Relaxed structures: W2Cr3Mo

In W2Cr3Mo, every Mo atom was replaced by Si, Ti, Mn or Fe. Each began in the structure of W2Cr3Mo, and the atoms and the lattice relaxed within its symmetry.

W2Cr3Mo (Amm2), relaxed in r2SCAN+rVV10 (our DFT code):
{"group": "Amm2", "cell": {"a": 4.251, "b": 4.253, "c": 9.023}, "sites": [["Cr", "2a", 0, 0, 0.6683], ["Cr", "2b", 0.5, 0, 0.1696], ["Cr", "2b", 0.5, 0, 0.83], ["Mo", "2a", 0, 0, 0.3271], ["W", "2a", 0, 0, 0.0009], ["W", "2b", 0.5, 0, 0.5041]]}

W2Cr3Mo (Amm2), relaxed in MS1 (VASP):
{"group": "Amm2", "cell": {"a": 4.248, "b": 4.25, "c": 9.025}, "sites": [["Cr", "2a", 0, 0, 0.6687], ["Cr", "2b", 0.5, 0, 0.1699], ["Cr", "2b", 0.5, 0, 0.8292], ["Mo", "2a", 0, 0, 0.3262], ["W", "2a", 0, 0, 0.0015], ["W", "2b", 0.5, 0, 0.5046]]}

W2Cr3Mo (Amm2), relaxed in HSEsol (our DFT code):
{"group": "Amm2", "cell": {"a": 4.22, "b": 4.219, "c": 8.951}, "sites": [["Cr", "2a", 0, 0, 0.3315], ["Cr", "2b", 0.5, 0, 0.1707], ["Cr", "2b", 0.5, 0, 0.8293], ["Mo", "2a", 0, 0, 0.6745], ["W", "2a", 0, 0, 0.9988], ["W", "2b", 0.5, 0, 0.4952]]}

W2Cr3Si (Amm2), relaxed in PBEsol (our DFT code):
{"group": "Amm2", "cell": {"a": 4.178, "b": 4.173, "c": 8.834}, "sites": [["Cr", "2a", 0, 0, 0.3332], ["Cr", "2b", 0.5, 0, 0.1674], ["Cr", "2b", 0.5, 0, 0.8318], ["Si", "2a", 0, 0, 0.6793], ["W", "2a", 0, 0, 0.9928], ["W", "2b", 0.5, 0, 0.4954]]}

W2Cr3Si (Amm2), relaxed in r2SCAN+rVV10 (our DFT code):
{"group": "Amm2", "cell": {"a": 4.184, "b": 4.174, "c": 8.873}, "sites": [["Cr", "2a", 0, 0, 0.3336], ["Cr", "2b", 0.5, 0, 0.1685], ["Cr", "2b", 0.5, 0, 0.8312], ["Si", "2a", 0, 0, 0.6791], ["W", "2a", 0, 0, 0.9919], ["W", "2b", 0.5, 0, 0.4956]]}

W2Cr3Si (Amm2), relaxed in MS1 (VASP):
{"group": "Amm2", "cell": {"a": 4.183, "b": 4.17, "c": 8.899}, "sites": [["Cr", "2a", 0, 0, 0.3339], ["Cr", "2b", 0.5, 0, 0.1699], ["Cr", "2b", 0.5, 0, 0.8308], ["Si", "2a", 0, 0, 0.6791], ["W", "2a", 0, 0, 0.9911], ["W", "2b", 0.5, 0, 0.4952]]}

W2Cr3Si (Amm2), relaxed in HSE06 (our DFT code):
{"group": "Amm2", "cell": {"a": 4.175, "b": 4.16, "c": 8.916}, "sites": [["Cr", "2a", 0, 0, 0.3339], ["Cr", "2b", 0.5, 0, 0.1695], ["Cr", "2b", 0.5, 0, 0.8307], ["Si", "2a", 0, 0, 0.6808], ["W", "2a", 0, 0, 0.9902], ["W", "2b", 0.5, 0, 0.4948]]}

W2Cr3Si (Amm2), relaxed in HSEsol (our DFT code):
{"group": "Amm2", "cell": {"a": 4.149, "b": 4.132, "c": 8.851}, "sites": [["Cr", "2a", 0, 0, 0.3337], ["Cr", "2b", 0.5, 0, 0.1696], ["Cr", "2b", 0.5, 0, 0.8307], ["Si", "2a", 0, 0, 0.6809], ["W", "2a", 0, 0, 0.9903], ["W", "2b", 0.5, 0, 0.4948]]}

W2TiCr3 (Amm2), relaxed in PBEsol (our DFT code):
{"group": "Amm2", "cell": {"a": 4.221, "b": 4.219, "c": 8.989}, "sites": [["Cr", "2a", 0, 0, 0.6663], ["Cr", "2b", 0.5, 0, 0.1691], ["Cr", "2b", 0.5, 0, 0.8301], ["Ti", "2a", 0, 0, 0.3253], ["W", "2a", 0, 0, 0.004], ["W", "2b", 0.5, 0, 0.5052]]}

W2TiCr3 (Amm2), relaxed in r2SCAN+rVV10 (our DFT code):
{"group": "Amm2", "cell": {"a": 4.234, "b": 4.232, "c": 9.027}, "sites": [["Cr", "2a", 0, 0, 0.3342], ["Cr", "2b", 0.5, 0, 0.1702], ["Cr", "2b", 0.5, 0, 0.831], ["Ti", "2a", 0, 0, 0.6752], ["W", "2a", 0, 0, 0.9951], ["W", "2b", 0.5, 0, 0.4944]]}

W2TiCr3 (Amm2), relaxed in MS1 (VASP):
{"group": "Amm2", "cell": {"a": 4.234, "b": 4.23, "c": 9.037}, "sites": [["Cr", "2a", 0, 0, 0.3341], ["Cr", "2b", 0.5, 0, 0.1708], ["Cr", "2b", 0.5, 0, 0.8309], ["Ti", "2a", 0, 0, 0.6758], ["W", "2a", 0, 0, 0.9945], ["W", "2b", 0.5, 0, 0.4939]]}

W2TiCr3 (Amm2), relaxed in HSE06 (our DFT code):
{"group": "Amm2", "cell": {"a": 4.227, "b": 4.218, "c": 9.067}, "sites": [["Cr", "2a", 0, 0, 0.3344], ["Cr", "2b", 0.5, 0, 0.1716], ["Cr", "2b", 0.5, 0, 0.8303], ["Ti", "2a", 0, 0, 0.6775], ["W", "2a", 0, 0, 0.9925], ["W", "2b", 0.5, 0, 0.4938]]}

W2TiCr3 (Amm2), relaxed in HSEsol (our DFT code):
{"group": "Amm2", "cell": {"a": 4.193, "b": 4.19, "c": 8.992}, "sites": [["Cr", "2a", 0, 0, 0.6661], ["Cr", "2b", 0.5, 0, 0.1699], ["Cr", "2b", 0.5, 0, 0.8282], ["Ti", "2a", 0, 0, 0.3227], ["W", "2a", 0, 0, 0.0069], ["W", "2b", 0.5, 0, 0.5062]]}

W2MnCr3 (Amm2), relaxed in PBEsol (our DFT code):
{"group": "Amm2", "cell": {"a": 4.162, "b": 4.159, "c": 8.76}, "sites": [["Cr", "2a", 0, 0, 0.3281], ["Cr", "2b", 0.5, 0, 0.1726], ["Cr", "2b", 0.5, 0, 0.8307], ["Mn", "2a", 0, 0, 0.669], ["W", "2a", 0, 0, 0.9984], ["W", "2b", 0.5, 0, 0.5011]]}

W2MnCr3 (Amm2), relaxed in r2SCAN+rVV10 (our DFT code):
{"group": "Amm2", "cell": {"a": 4.17, "b": 4.169, "c": 8.789}, "sites": [["Cr", "2a", 0, 0, 0.6722], ["Cr", "2b", 0.5, 0, 0.1701], ["Cr", "2b", 0.5, 0, 0.827], ["Mn", "2a", 0, 0, 0.3304], ["W", "2a", 0, 0, 0.0014], ["W", "2b", 0.5, 0, 0.4989]]}

W2MnCr3 (Amm2), relaxed in MS1 (VASP):
{"group": "Amm2", "cell": {"a": 4.165, "b": 4.162, "c": 8.803}, "sites": [["Cr", "2a", 0, 0, 0.3266], ["Cr", "2b", 0.5, 0, 0.1736], ["Cr", "2b", 0.5, 0, 0.8277], ["Mn", "2a", 0, 0, 0.6728], ["W", "2a", 0, 0, 0.9989], ["W", "2b", 0.5, 0, 0.5005]]}

W2MnCr3 (Amm2), relaxed in HSE06 (our DFT code):
{"group": "Amm2", "cell": {"a": 4.166, "b": 4.165, "c": 8.78}, "sites": [["Cr", "2a", 0, 0, 0.3261], ["Cr", "2b", 0.5, 0, 0.1751], ["Cr", "2b", 0.5, 0, 0.8285], ["Mn", "2a", 0, 0, 0.6706], ["W", "2a", 0, 0, 0.9983], ["W", "2b", 0.5, 0, 0.5014]]}

W2MnCr3 (Amm2), relaxed in HSEsol (our DFT code):
{"group": "Amm2", "cell": {"a": 4.133, "b": 4.138, "c": 8.713}, "sites": [["Cr", "2a", 0, 0, 0.6742], ["Cr", "2b", 0.5, 0, 0.1717], ["Cr", "2b", 0.5, 0, 0.8247], ["Mn", "2a", 0, 0, 0.329], ["W", "2a", 0, 0, 0.0018], ["W", "2b", 0.5, 0, 0.4986]]}

W2Cr3Fe (Amm2), spin-polarized, relaxed in PBEsol (our DFT code):
{"group": "Amm2", "cell": {"a": 4.157, "b": 4.187, "c": 8.753}, "sites": [["Cr", "2a", 0, 0, 0.6734], ["Cr", "2b", 0.5, 0, 0.1695], ["Cr", "2b", 0.5, 0, 0.8275], ["Fe", "2a", 0, 0, 0.3276], ["W", "2a", 0, 0, 0.0023], ["W", "2b", 0.5, 0, 0.4997]]}

W2Cr3Fe (Amm2), spin-polarized, relaxed in r2SCAN+rVV10 (our DFT code):
{"group": "Amm2", "cell": {"a": 4.193, "b": 4.209, "c": 8.776}, "sites": [["Cr", "2a", 0, 0, 0.6718], ["Cr", "2b", 0.5, 0, 0.1703], ["Cr", "2b", 0.5, 0, 0.8276], ["Fe", "2a", 0, 0, 0.3274], ["W", "2a", 0, 0, 0.0026], ["W", "2b", 0.5, 0, 0.5003]]}

W2Cr3Fe (Amm2), spin-polarized, relaxed in MS1 (VASP):
{"group": "Amm2", "cell": {"a": 4.173, "b": 4.192, "c": 8.792}, "sites": [["Cr", "2a", 0, 0, 0.674], ["Cr", "2b", 0.5, 0, 0.1709], ["Cr", "2b", 0.5, 0, 0.8267], ["Fe", "2a", 0, 0, 0.3263], ["W", "2a", 0, 0, 0.002], ["W", "2b", 0.5, 0, 0.5]]}

W2Cr3Fe (Amm2), held on the lattice of W2Cr3Mo, spin-polarized, relaxed in r2SCAN (our DFT code) (doubtful):
{"group": "Amm2", "cell": {"a": 4.262, "b": 4.263, "c": 9.044}, "sites": [["Cr", "2a", 0, 0, 0.6704], ["Cr", "2b", 0.5, 0, 0.1692], ["Cr", "2b", 0.5, 0, 0.8278], ["Fe", "2a", 0, 0, 0.3307], ["W", "2a", 0, 0, 0.0031], ["W", "2b", 0.5, 0, 0.4988]]}

W2Cr3Fe (Amm2), held on the lattice of W2Cr3Mo, spin-polarized, relaxed in PBEsol (our DFT code):
{"group": "Amm2", "cell": {"a": 4.236, "b": 4.241, "c": 8.998}, "sites": [["Cr", "2a", 0, 0, 0.6723], ["Cr", "2b", 0.5, 0, 0.1687], ["Cr", "2b", 0.5, 0, 0.8284], ["Fe", "2a", 0, 0, 0.3282], ["W", "2a", 0, 0, 0.0023], ["W", "2b", 0.5, 0, 0.5002]]}

W2Cr3Fe (Amm2), held on the lattice of W2Cr3Mo, spin-polarized, relaxed in r2SCAN+rVV10 (our DFT code):
{"group": "Amm2", "cell": {"a": 4.251, "b": 4.253, "c": 9.023}, "sites": [["Cr", "2a", 0, 0, 0.6705], ["Cr", "2b", 0.5, 0, 0.1695], ["Cr", "2b", 0.5, 0, 0.8282], ["Fe", "2a", 0, 0, 0.3285], ["W", "2a", 0, 0, 0.003], ["W", "2b", 0.5, 0, 0.5002]]}

W2Cr3Fe (Amm2), held on the lattice of W2Cr3Mo, spin-polarized, relaxed in MS1 (VASP):
{"group": "Amm2", "cell": {"a": 4.248, "b": 4.25, "c": 9.025}, "sites": [["Cr", "2a", 0, 0, 0.6728], ["Cr", "2b", 0.5, 0, 0.1698], ["Cr", "2b", 0.5, 0, 0.8276], ["Fe", "2a", 0, 0, 0.3272], ["W", "2a", 0, 0, 0.0022], ["W", "2b", 0.5, 0, 0.5003]]}
